Orthorhombic Pb2GaVO6 from first principles

Pb2GaVO6 was built from Pb2FeVO6 (Pmm2; itself made from PbTiO3 by substitution) by replacing Fe by Co, then replacing Co by Ga.

VASP relaxed the cell in PBEsol, with PBE PAW potentials (O, V_sv, Ga_d, Pb_d), a 520 eV cutoff, Gaussian smearing of 0.1 eV. A copy was also relaxed with the machine-learned potential SevenNet-l3i5.

Computing times, on virtual CPUs of a shared server
Method | k-points | One run
PBEsol (VASP) | 8×4×6 | 3.5 min on 2 CPUs
SevenNet-l3i5 | n/a | under 1 s on 1 CPU
One run is the wall time to compute the 10-atom cell from scratch, at fixed geometry with those k-points, plus any analysis of its bands, orbitals and charges, which differs between methods.

Spin-orbit coupling is left out of the properties listed below, though the crystal holds Pb.

The crystal is orthorhombic (Pmm2). Its primitive cell in extended XYZ format, in Å:
10
Lattice="3.6543 0 0 0 7.4753 0 0 0 4.8034" pbc="T T T"
O 1.827 5.697 2.46
O 0 0 2.415
O 1.827 0 0.296
O 1.827 1.778 2.46
O 0 3.738 2.512
O 1.827 3.738 0.024
V 1.827 0 1.943
Ga 1.827 3.738 1.862
Pb 0 5.472 4.109
Pb 0 2.003 4.109

V has 5 O at 1.65 to 1.89 Å; Ga has 5 O at 1.84 to 2.05 Å; Pb has 8 O at 2.36 to 2.89 Å.

At 0 K, SevenNet-l3i5 finds it unstable, with imaginary vibration at the zone centre (down to 96i cm⁻¹).

Property | PBEsol | SevenNet-l3i5
Band gap (eV) | 0.94 | n/a
Formation energy (eV/atom) | −1.828 | n/a
Volume per atom (Å³) | 13.12 | 13.97
Harmonic-mean hole mass (m_e) | 0.56 | n/a

In PBEsol the gap is nearly direct; the valence edge is mainly O p and Pb s; the conduction edge is mainly V d.